Relaxed structures: HfIrIn5

In HfIrIn5, every Ir atom was replaced by Co, Ru, Rh or Pt. Each began in the structure of HfIrIn5, and the atoms and the lattice relaxed within its symmetry.

HfIrIn5 (P4/mmm), relaxed in WC (GPAW):
{"group": "P4/mmm", "cell": {"a": 4.562, "c": 7.175}, "sites": [["Hf", "1a", 0, 0, 0], ["In", "1c", 0.5, 0.5, 0], ["In", "4i", 0, 0.5, 0.2916], ["Ir", "1b", 0, 0, 0.5]]}

HfIrIn5 (P4/mmm), relaxed in MS-B86bl (VASP):
{"group": "P4/mmm", "cell": {"a": 4.594, "c": 7.204}, "sites": [["Hf", "1a", 0, 0, 0], ["In", "1c", 0.5, 0.5, 0], ["In", "4i", 0, 0.5, 0.2926], ["Ir", "1b", 0, 0, 0.5]]}

HfIrIn5 (P4/mmm), relaxed in r2SCAN+rVV10 (our DFT code):
{"group": "P4/mmm", "cell": {"a": 4.562, "c": 7.2}, "sites": [["Hf", "1a", 0, 0, 0], ["In", "1c", 0.5, 0.5, 0], ["In", "4i", 0, 0.5, 0.2924], ["Ir", "1b", 0, 0, 0.5]]}

HfIrIn5 (P4/mmm), relaxed in HISS (our DFT code):
{"group": "P4/mmm", "cell": {"a": 4.549, "c": 7.231}, "sites": [["Hf", "1a", 0, 0, 0], ["In", "1c", 0.5, 0.5, 0], ["In", "4i", 0, 0.5, 0.2945], ["Ir", "1b", 0, 0, 0.5]]}

HfIrIn5 (P4/mmm), relaxed in vdW-DF-C09 (SIESTA):
{"group": "P4/mmm", "cell": {"a": 4.587, "c": 7.185}, "sites": [["Hf", "1a", 0, 0, 0], ["In", "1c", 0.5, 0.5, 0], ["In", "4i", 0, 0.5, 0.2909], ["Ir", "1b", 0, 0, 0.5]]}

HfCoIn5 (P4/mmm), relaxed in PBEsol (our DFT code):
{"group": "P4/mmm", "cell": {"a": 4.441, "c": 7.205}, "sites": [["Co", "1b", 0, 0, 0.5], ["Hf", "1a", 0, 0, 0], ["In", "1c", 0.5, 0.5, 0], ["In", "4i", 0, 0.5, 0.3001]]}

HfCoIn5 (P4/mmm), relaxed in r2SCAN+rVV10 (our DFT code):
{"group": "P4/mmm", "cell": {"a": 4.443, "c": 7.233}, "sites": [["Co", "1b", 0, 0, 0.5], ["Hf", "1a", 0, 0, 0], ["In", "1c", 0.5, 0.5, 0], ["In", "4i", 0, 0.5, 0.3008]]}

HfCoIn5 (P4/mmm), relaxed in HSE06 (our DFT code):
{"group": "P4/mmm", "cell": {"a": 4.462, "c": 7.262}, "sites": [["Co", "1b", 0, 0, 0.5], ["Hf", "1a", 0, 0, 0], ["In", "1c", 0.5, 0.5, 0], ["In", "4i", 0, 0.5, 0.3013]]}

HfRuIn5 (P4/mmm), relaxed in PBEsol (our DFT code):
{"group": "P4/mmm", "cell": {"a": 4.516, "c": 7.234}, "sites": [["Hf", "1a", 0, 0, 0], ["In", "1c", 0.5, 0.5, 0], ["In", "4i", 0, 0.5, 0.2947], ["Ru", "1b", 0, 0, 0.5]]}

HfRuIn5 (P4/mmm), relaxed in r2SCAN+rVV10 (our DFT code):
{"group": "P4/mmm", "cell": {"a": 4.515, "c": 7.277}, "sites": [["Hf", "1a", 0, 0, 0], ["In", "1c", 0.5, 0.5, 0], ["In", "4i", 0, 0.5, 0.2954], ["Ru", "1b", 0, 0, 0.5]]}

HfRuIn5 (P4/mmm), relaxed in HSE06 (our DFT code):
{"group": "P4/mmm", "cell": {"a": 4.537, "c": 7.309}, "sites": [["Hf", "1a", 0, 0, 0], ["In", "1c", 0.5, 0.5, 0], ["In", "4i", 0, 0.5, 0.2973], ["Ru", "1b", 0, 0, 0.5]]}

HfRhIn5 (P4/mmm), relaxed in r2SCAN+rVV10 (our DFT code):
{"group": "P4/mmm", "cell": {"a": 4.544, "c": 7.201}, "sites": [["Hf", "1a", 0, 0, 0], ["In", "1c", 0.5, 0.5, 0], ["In", "4i", 0, 0.5, 0.2929], ["Rh", "1b", 0, 0, 0.5]]}

HfRhIn5 (P4/mmm), relaxed in HSE06 (our DFT code):
{"group": "P4/mmm", "cell": {"a": 4.546, "c": 7.283}, "sites": [["Hf", "1a", 0, 0, 0], ["In", "1c", 0.5, 0.5, 0], ["In", "4i", 0, 0.5, 0.2945], ["Rh", "1b", 0, 0, 0.5]]}

HfPtIn5 (P4/mmm), relaxed in PBEsol (our DFT code):
{"group": "P4/mmm", "cell": {"a": 4.614, "c": 7.139}, "sites": [["Hf", "1a", 0, 0, 0], ["In", "1c", 0.5, 0.5, 0], ["In", "4i", 0, 0.5, 0.287], ["Pt", "1b", 0, 0, 0.5]]}

HfPtIn5 (P4/mmm), relaxed in WC (GPAW):
{"group": "P4/mmm", "cell": {"a": 4.617, "c": 7.138}, "sites": [["Hf", "1a", 0, 0, 0], ["In", "1c", 0.5, 0.5, 0], ["In", "4i", 0, 0.5, 0.2868], ["Pt", "1b", 0, 0, 0.5]]}

HfPtIn5 (P4/mmm), relaxed in MS-B86bl (VASP):
{"group": "P4/mmm", "cell": {"a": 4.648, "c": 7.15}, "sites": [["Hf", "1a", 0, 0, 0], ["In", "1c", 0.5, 0.5, 0], ["In", "4i", 0, 0.5, 0.2874], ["Pt", "1b", 0, 0, 0.5]]}

HfPtIn5 (P4/mmm), relaxed in r2SCAN+rVV10 (our DFT code):
{"group": "P4/mmm", "cell": {"a": 4.607, "c": 7.183}, "sites": [["Hf", "1a", 0, 0, 0], ["In", "1c", 0.5, 0.5, 0], ["In", "4i", 0, 0.5, 0.2877], ["Pt", "1b", 0, 0, 0.5]]}

HfPtIn5 (P4/mmm), relaxed in HSE06 (our DFT code):
{"group": "P4/mmm", "cell": {"a": 4.641, "c": 7.2}, "sites": [["Hf", "1a", 0, 0, 0], ["In", "1c", 0.5, 0.5, 0], ["In", "4i", 0, 0.5, 0.2886], ["Pt", "1b", 0, 0, 0.5]]}

HfPtIn5 (P4/mmm), relaxed in HISS (our DFT code):
{"group": "P4/mmm", "cell": {"a": 4.619, "c": 7.171}, "sites": [["Hf", "1a", 0, 0, 0], ["In", "1c", 0.5, 0.5, 0], ["In", "4i", 0, 0.5, 0.2888], ["Pt", "1b", 0, 0, 0.5]]}

HfPtIn5 (P4/mmm), relaxed in vdW-DF-C09 (SIESTA):
{"group": "P4/mmm", "cell": {"a": 4.649, "c": 7.142}, "sites": [["Hf", "1a", 0, 0, 0], ["In", "1c", 0.5, 0.5, 0], ["In", "4i", 0, 0.5, 0.286], ["Pt", "1b", 0, 0, 0.5]]}
